Relaxed structures: InB4N5

In InB4N5, every In atom was replaced by Al or Sc. Each began in the structure of InB4N5, and the atoms and the lattice relaxed within its symmetry.

InB4N5 (Imm2), relaxed in PBEsol (VASP):
{"group": "Imm2", "cell": {"a": 2.697, "b": 13.986, "c": 3.872}, "sites": [["B", "4d", 0, 0.2075, 0.9833], ["B", "4d", 0, 0.388, 0.0049], ["In", "2a", 0, 0, 0.9882], ["N", "2b", 0, 0.5, 0.8884], ["N", "4d", 0, 0.1263, 0.7198], ["N", "4d", 0, 0.3004, 0.7286]]}

InB4N5 (Imm2), relaxed in LDA (Quantum ESPRESSO):
{"group": "Imm2", "cell": {"a": 2.677, "b": 13.872, "c": 3.847}, "sites": [["B", "4d", 0, 0.2075, 0.0164], ["B", "4d", 0, 0.3883, 0.9952], ["In", "2a", 0, 0, 0.0118], ["N", "2b", 0, 0.5, 0.1132], ["N", "4d", 0, 0.126, 0.2797], ["N", "4d", 0, 0.3004, 0.2712]]}

AlB4N5 (Imm2), relaxed in PBEsol (VASP):
{"group": "Imm2", "cell": {"a": 2.651, "b": 13.399, "c": 3.766}, "sites": [["Al", "2a", 0, 0, 0.0003], ["B", "4d", 0, 0.2044, 0.991], ["B", "4d", 0, 0.3933, 0.0022], ["N", "2b", 0, 0.5, 0.8204], ["N", "4d", 0, 0.1147, 0.7336], ["N", "4d", 0, 0.3001, 0.7379]]}

ScB4N5 (Imm2), unstable to distortion according to a learned potential, relaxed in PBEsol (VASP):
{"group": "Imm2", "cell": {"a": 2.667, "b": 14.572, "c": 3.665}, "sites": [["B", "4d", 0, 0.2077, 0.0121], ["B", "4d", 0, 0.3811, 0.9909], ["N", "2b", 0, 0.5, 0.1173], ["N", "4d", 0, 0.1277, 0.2749], ["N", "4d", 0, 0.2976, 0.2687], ["Sc", "2a", 0, 0, 0.0393]]}

ScB4N5 (Imm2), unstable to distortion according to a learned potential, relaxed in LDA (Quantum ESPRESSO):
{"group": "Imm2", "cell": {"a": 2.647, "b": 14.441, "c": 3.64}, "sites": [["B", "4d", 0, 0.2077, 0.9881], ["B", "4d", 0, 0.3817, 0.0087], ["N", "2b", 0, 0.5, 0.8831], ["N", "4d", 0, 0.1275, 0.7251], ["N", "4d", 0, 0.2977, 0.7314], ["Sc", "2a", 0, 0, 0.9603]]}
